Crystal record: Fe11CuO16 (C2)

The starting structure is that of Co9Cu3O16 (C222), with Co replaced by Fe, and the Cu on one of its sites replaced by Fe.

VASP relaxed the atoms and the lattice in PBE+U, with PBE PAW potentials (O, Fe_pv, Cu), a 520 eV cutoff, Gaussian smearing of 0.05 eV, U = 5.3 eV on Fe d and 4×4×3 k-points along the computed cell's own vectors. r2SCAN was run once at that geometry, with no U, from the same starting spins. The spins are collinear and spin–orbit coupling is left out, so no moment has an orbital part. An atom's moment is the part within a sphere round it, so the atoms' moments needn't add up to the cell's. In a test, such moments on V to Ni lay typically 0.2 to 0.4 μB from measured ordered moments. In a test, a search of spin orders like the one below ended with antiparallel spins for three in four known antiferromagnets, and with parallel ones for seven in eight ferromagnets.

Computing times, on virtual CPUs of a shared server
Method | k-points | Work | Runs | Total CPU time
PBE+U (VASP) | 4×4×3 | 1 cell of 28 atoms, relaxed | 8 | 35 h
r2SCAN (VASP) | 4×4×3 | 1 cell of 28 atoms, fixed geometry | 1 | 3.3 h
A total includes any relaxation, mostly from another method's geometry, and further runs for band edges, spin states, other properties or references, whose cells and meshes can differ.

The relaxed crystal lies within 0.1 Å of the higher symmetry P-4m2. In a test of crystals so near a higher symmetry, about one in twenty had stopped over 1 meV per atom short of its minimum. In a metal, r2SCAN tends to overstate moments. The PBE+U formation energy is against the pure elements, each relaxed by the same method but with no U on Fe. It includes the fitted corrections of Wang et al. (2021) that the Materials Project uses: −0.687 eV for each O and −2.256 eV for each Fe. In a test on known compounds, such values lay typically 0.05 eV per atom from measured enthalpies, and over 0.18 in one case of ten. It doesn't show whether the crystal is stable against other compounds.

Property | Method and value
Net spin moment of the 28-atom cell | PBE+U gives 3.18 μB, r2SCAN gives 4.23 μB
Formation energy | PBE+U gives −1.598 eV/atom
Volume | PBE+U gives 11.26 Å³ per atom

In PBE+U the state given has antiparallel spins that don't cancel, and no gap or one of under 0.1 eV. Its spins started with sizes of 5 μB on Fe and 1 μB on Cu. The crystal was first relaxed from a start with parallel spins, and two other patterns of signs were then tried at that geometry. The lower lay 51 meV per atom of Cu or Fe below the first state, so it was relaxed in its turn and is the one given. The first had parallel spins, with a net moment of 52.99 μB for this cell. An order that wasn't tried may lie lower. The relaxation kept the symmetry of the atoms and their starting spins. Any distortions of under 0.02 Å were then averaged out. The crystal started in the space group C222 and ended in C2. That change may belong to this one state at 0 K, and need not be seen in a sample. r2SCAN reached another spin state than PBE+U did.

The crystal is monoclinic (C2). Its 28-atom cell in JSON:
{"lattice_angstrom": [[4.2777, -4.2468, -0.0059], [4.2777, 4.2468, 0.0059], [0.0, 0.0119, 8.6772]], "species": ["O", "O", "O", "O", "O", "O", "O", "O", "O", "O", "O", "O", "O", "O", "O", "O", "Fe", "Fe", "Fe", "Fe", "Fe", "Fe", "Fe", "Fe", "Fe", "Fe", "Fe", "Cu"], "fractional": [[0.2724, 0.0017, 0.8618], [0.731, 0.9985, 0.8636], [0.7283, 0.4985, 0.8889], [0.2725, 0.501, 0.8884], [0.501, 0.2725, 0.1116], [0.4985, 0.7283, 0.1111], [0.0017, 0.2724, 0.1382], [0.9985, 0.731, 0.1364], [0.7715, 0.5032, 0.361], [0.2295, 0.501, 0.3602], [0.7709, 0.0028, 0.3897], [0.2299, 0.0003, 0.3893], [0.0003, 0.2299, 0.6107], [0.0028, 0.7709, 0.6103], [0.5032, 0.7715, 0.639], [0.501, 0.2295, 0.6398], [0.4994, 0.7489, 0.8764], [0.4995, 0.2469, 0.876], [0.7489, 0.4994, 0.1236], [0.2469, 0.4995, 0.124], [0.9991, 0.2481, 0.3745], [0.9992, 0.75, 0.3728], [0.4988, 0.4988, 0.5], [0.75, 0.9992, 0.6272], [0.2481, 0.9991, 0.6255], [0.9981, 0.4987, 0.7513], [0.4987, 0.9981, 0.2487], [0.0003, 0.0003, 0.0]]}

Spin moments in μB, in the same order of atoms:
PBE+U: −0.12 0.02 −0.07 0.10 0.10 −0.07 −0.12 0.02 −0.09 0.06 0.09 −0.06 −0.06 0.09 −0.09 0.06 −4.27 4.27 −4.27 4.27 −4.28 4.28 −3.76 4.28 −4.28 3.74 3.74 −0.48
r2SCAN: −0.12 0.12 −0.01 0.17 0.17 −0.01 −0.12 0.12 −0.17 −0.02 0.16 0.00 0.00 0.16 −0.17 −0.02 −4.03 4.04 −4.03 4.04 −4.03 4.03 −3.84 4.03 −4.03 3.81 3.81 0.01